Relaxed structures: PtPdGeSi

Biaxial strain was applied to PtPdGeSi in the (010) plane. Positive strain is tensile. Indices refer to the conventional cell of the ordered crystal (Pm). The atoms and the rest of the lattice relaxed, so that the only stress is the imposed one.

PtPdGeSi (Pm), +1% biaxial strain in the (010) plane, relaxed in PBEsol:
{"group": "Pm", "cell": {"a": 5.732, "b": 3.52, "c": 6.131, "beta": 90.01}, "sites": [["Ge", "1a", 0.3157, 0, 0.9224], ["Ge", "1b", 0.1842, 0.5, 0.4217], ["Pd", "1a", 0.5089, 0, 0.3047], ["Pd", "1a", 0.9864, 0, 0.1941], ["Pt", "1b", 0.5139, 0.5, 0.6867], ["Pt", "1b", 0.9916, 0.5, 0.8112], ["Si", "1a", 0.816, 0, 0.5816], ["Si", "1b", 0.6833, 0.5, 0.0775]]}

PtPdGeSi (Pm), +2% biaxial strain in the (010) plane, relaxed in PBEsol:
{"group": "Pm", "cell": {"a": 5.789, "b": 3.464, "c": 6.191, "beta": 90.01}, "sites": [["Ge", "1a", 0.314, 0, 0.925], ["Ge", "1b", 0.1855, 0.5, 0.4256], ["Pd", "1a", 0.5107, 0, 0.3034], ["Pd", "1a", 0.9859, 0, 0.1953], ["Pt", "1b", 0.5148, 0.5, 0.6869], ["Pt", "1b", 0.9901, 0.5, 0.8108], ["Si", "1a", 0.8154, 0, 0.579], ["Si", "1b", 0.6836, 0.5, 0.0741]]}

PtPdGeSi (Pm), +3% biaxial strain in the (010) plane, relaxed in PBEsol:
{"group": "Pm", "cell": {"a": 5.846, "b": 3.409, "c": 6.252, "beta": 90.01}, "sites": [["Ge", "1a", 0.312, 0, 0.9272], ["Ge", "1b", 0.1874, 0.5, 0.429], ["Pd", "1a", 0.5122, 0, 0.3021], ["Pd", "1a", 0.985, 0, 0.1966], ["Pt", "1b", 0.5161, 0.5, 0.6871], ["Pt", "1b", 0.9887, 0.5, 0.8104], ["Si", "1a", 0.8148, 0, 0.5766], ["Si", "1b", 0.6839, 0.5, 0.071]]}

PtPdGeSi (Pm), +3% biaxial strain in the (010) plane, other dimensions held, relaxed in PBEsol:
{"group": "Pm", "cell": {"a": 5.846, "b": 3.567, "c": 6.252, "beta": 90.01}, "sites": [["Ge", "1a", 0.3116, 0, 0.9212], ["Ge", "1b", 0.1878, 0.5, 0.4231], ["Pd", "1a", 0.5151, 0, 0.3016], ["Pd", "1a", 0.9901, 0, 0.1966], ["Pt", "1b", 0.5111, 0.5, 0.6883], ["Pt", "1b", 0.9857, 0.5, 0.8089], ["Si", "1a", 0.8112, 0, 0.5834], ["Si", "1b", 0.6873, 0.5, 0.0769]]}
